Relaxed structures: TaMoC2

In TaMoC2 at 9 GPa, every Ta atom was replaced by Ti, Cr or Zr. Each began in the structure of TaMoC2, and the atoms and the lattice relaxed at 9 GPa within its symmetry.

TiMoC2 (R-3m), at 9 GPa, relaxed in PBE (VASP):
{"group": "R-3m", "cell": {"a": 3.03, "c": 15.0}, "sites": [["C", "6c", 0, 0, 0.2486], ["Mo", "3a", 0, 0, 0], ["Ti", "3b", 0, 0, 0.5]]}

CrMoC2 (R-3m), at 9 GPa, spin-polarized, relaxed in PBE (VASP):
{"group": "R-3m", "cell": {"a": 3.006, "c": 14.316}, "sites": [["C", "6c", 0, 0, 0.2443], ["Cr", "3b", 0, 0, 0.5], ["Mo", "3a", 0, 0, 0]]}

ZrMoC2 (R-3m), at 9 GPa, relaxed in PBE (VASP):
{"group": "R-3m", "cell": {"a": 3.161, "c": 15.534}, "sites": [["C", "6c", 0, 0, 0.2552], ["Mo", "3a", 0, 0, 0], ["Zr", "3b", 0, 0, 0.5]]}
